Relaxed structures: TiRuIr2O8

In TiRuIr2O8, one O atom in 16 (next to 2 Ir and 1 Ru) was replaced by N, F or Cl. All runs used one cell of 24 atoms, in which the atoms and the lattice relaxed.

N substituting for O (next to 2 Ir and 1 Ru) in TiRuIr2O8 (Pmmm), 1 in 16, relaxed in PBE:
{"group": "Cmm2", "cell": {"a": 6.228, "b": 12.904, "c": 6.461}, "sites": [["Ir", "4d", 0.2459, 0, 0.9958], ["Ir", "4e", 0, 0.2503, 0.9987], ["N", "2a", 0, 0, 0.8072], ["O", "2a", 0, 0, 0.1926], ["O", "2b", 0, 0.5, 0.1997], ["O", "2b", 0, 0.5, 0.8018], ["O", "4e", 0, 0.2503, 0.3075], ["O", "4e", 0, 0.2504, 0.6911], ["O", "8f", 0.2493, 0.1535, 0.9984], ["O", "8f", 0.2494, 0.4033, 0.5005], ["Ru", "2a", 0, 0, 0.5231], ["Ru", "2b", 0, 0.5, 0.498], ["Ti", "4c", 0.25, 0.25, 0.4978]]}

F substituting for O (next to 2 Ir and 1 Ru) in TiRuIr2O8 (Pmmm), 1 in 16, relaxed in PBE:
24
Lattice="6.2576 -0.001 0 0.001 -6.5532 0 -3.1288 0.0005 -6.4303" pbc="T T T"
Ir 0.042 -6.506 -6.415
Ir 3.086 -6.507 -6.415
O -1.561 -5.307 -6.415
O 1.567 -5.241 -6.415
Ru -1.556 -3.438 -6.415
Ru 1.573 -3.229 -6.415
F -1.563 -1.313 -6.415
O 1.566 -1.253 -6.415
O 0.003 -3.28 -5.177
O 3.157 -3.28 -5.177
O 0.003 -6.541 -4.44
O 3.111 -6.539 -4.44
Ir 1.553 -6.541 -3.196
Ir 4.682 -6.541 -3.205
O -1.556 -4.54 -3.201
O 1.573 -4.541 -3.2
Ti -0.197 -3.263 -3.199
Ti 2.932 -3.264 -3.201
O -1.556 -1.986 -3.2
O 1.573 -1.986 -3.201
O -0.018 -6.539 -1.96
O 3.131 -6.542 -1.96
O 0.028 -3.279 -1.224
O 3.132 -3.281 -1.223

Cl substituting for O (next to 2 Ir and 1 Ru) in TiRuIr2O8 (Pmmm), 1 in 16, relaxed in PBE:
24
Lattice="6.3357 0.0137 0.0001 -0.0145 -6.6904 -0.002 -3.1679 -0.0088 -6.4126" pbc="T T T"
Cl -1.572 -1.405 -6.403
O 0.021 -3.423 -5.171
O 3.166 -3.422 -5.173
O 0.02 -6.636 -4.431
O 3.135 -6.626 -4.431
Ir -1.592 -6.657 -3.222
Ir 1.576 -6.65 -3.198
O -1.593 -4.638 -3.222
O 1.575 -4.631 -3.196
Ti -0.265 -3.346 -3.214
Ti 2.903 -3.338 -3.208
O -1.539 -1.995 -3.22
O 1.629 -1.987 -3.202
O -0.032 -6.636 -1.99
O 3.187 -6.632 -1.989
O 0 -3.423 -1.248
O 3.188 -3.411 -1.25
Ir 3.239 -6.616 -0.004
Ir 6.256 -6.609 -0.004
O 1.581 -5.457 -0.005
O 4.748 -5.283 -0.007
Ru 1.587 -3.595 -0.005
Ru 4.757 -3.311 -0.005
O 4.764 -1.247 -0.002
